Sc4TeS2 (Cmcm)

The starting structure is a calculated one from the Alexandria database (agm006076221).

How was it computed?
VASP relaxed the cell in r2SCAN, with PBE PAW potentials (S, Sc_sv, Te), a 450 eV cutoff, Gaussian smearing of 0.1 eV. That geometry also served for vdW-DF3-opt2 (Quantum ESPRESSO). A copy was also relaxed with PBEsol (VASP) and the machine-learned potential SevenNet-0.

Computing times, on virtual CPUs of a shared AMD EPYC server
Method | k-points | One run
r2SCAN (VASP) | 10×10×3 | not given
PBEsol (VASP) | 10×10×3 | not given
vdW-DF3-opt2 (Quantum ESPRESSO) | 10×10×3 | 7.2 min on 16 CPUs
SevenNet-0 | n/a | under 1 s on 1 CPU
One run is the wall time to compute the 14-atom cell from scratch, at fixed geometry with those k-points, plus any analysis of its bands, orbitals and charges, which differs between methods.

The formation energy's elemental references include the S8 molecule. vdW-DF3-opt2 is a nonlocal van der Waals functional of the third generation, whose exchange and kernel were fitted together to molecular dimers. The density of states is a broadened average over interpolated bands, and can be 20% or more from the value at the Fermi level itself. The k-mesh alone can make changes of about 3% in the density of states, so its trend here is hardly resolved.

Where are the atoms?
Orthorhombic, Cmcm (No. 63), with a = 3.751 Å, b = 12.238 Å, c = 12.488 Å
S 8f (0, 0.6345, 0.0588)
Sc 4a (0, 0, 0), 4c (0, 0.5780, 1/4), 8f (0, 0.2660, 0.1162)
Te 4c (0, 0.1031, 3/4)

What does the calculation predict?
Property | Method and value
Formation energy (eV/atom) | r2SCAN gives −1.595, PBEsol gives −1.520, SevenNet-0 gives −1.415
Volume per atom (Å³) | r2SCAN gives 20.47, PBEsol gives 19.72, SevenNet-0 gives 20.44
Density of states within 0.4 eV of E_F (states/eV per atom) | r2SCAN gives 0.57, PBEsol gives 0.60, vdW-DF3-opt2 gives 0.64

It has no band gap in r2SCAN, and the states at the Fermi level are mainly Sc d. r2SCAN in the program GPAW has no result, as it didn't converge within the allowed steps. PBEsol in the program GPAW has no result, as it didn't converge within the allowed steps.

What is known of its stability?
At 0 K, SevenNet-0 finds it unstable against strain.